Computed properties of YAlSc8Ga2N12 (C2/m)

YAlSc8Ga2N12 was modelled from YSc4GaN6 (Cmmm; itself made from ScN by substitution) by replacing 50% of the Y by In in an ordered pattern, then replacing In by Al.

Method
The DFT code relaxed the cell in r2SCAN, with the DFT code's soft PAW datasets, plane waves to 500 eV, Gaussian smearing of 0.1 eV. A copy was also relaxed with PBEsol and the machine-learned potential PET-OMat-S.

Computing times, on virtual CPUs of a shared Intel Xeon (Granite Rapids) server
Method | k-points | Work | Runs | Total CPU time
r2SCAN | 6×6×5 | 5 cells of 24 atoms, relaxed | 41 | 2.5 h
PBEsol | 6×6×5 | 5 cells of 24 atoms, relaxed | 41 | 70 min
PET-OMat-S | n/a | 5 cells of 24 atoms, relaxed, some with phonons and elastic constants | 262 | 3.1 min
This crystal was computed as one of a series. A total includes any relaxation, mostly from another method's geometry, and further runs for band edges, spin states, other properties or references, whose cells and meshes can differ.

Properties
Band gap (eV): r2SCAN gives 0.75, PBEsol gives 0.26
Formation energy (eV/atom): r2SCAN gives −1.703, PBEsol gives −1.604, PET-OMat-S gives −1.511
Volume per atom (Å³): r2SCAN gives 11.12, PBEsol gives 10.95, PET-OMat-S gives 11.33
Bulk modulus (GPa): PET-OMat-S gives 189
Harmonic-mean electron mass (m_e): r2SCAN gives 0.281
Harmonic-mean hole mass (m_e): r2SCAN gives 0.36

In r2SCAN the gap is indirect; the valence edge is mainly N p; the conduction edge is mainly Sc d.

Stability
At 0 K, PET-OMat-S finds no imaginary vibration at the zone centre.

Structure
data_YAlSc8Ga2N12
_symmetry_space_group_name_H-M 'C2/m'
_symmetry_Int_Tables_number 12
_cell_length_a 8.901
_cell_length_b 8.9
_cell_length_c 7.097
_cell_angle_alpha 90
_cell_angle_beta 108.25
_cell_angle_gamma 90
loop_
_atom_site_label
_atom_site_fract_x
_atom_site_fract_y
_atom_site_fract_z
N1 0.3323 0.2503 0.3289
N2 0 0.2331 0
N3 0.0828 0 0.3324
N4 0.5854 0 0.3395
N5 0.7671 0 0.0003
Sc1 0.3295 0 0.3316
Sc2 0.164 0 0.6697
Sc3 0.0828 0.2465 0.3311
Ga1 0.25 0.25 0
Al1 0 0 0
Y1 0 0.5 0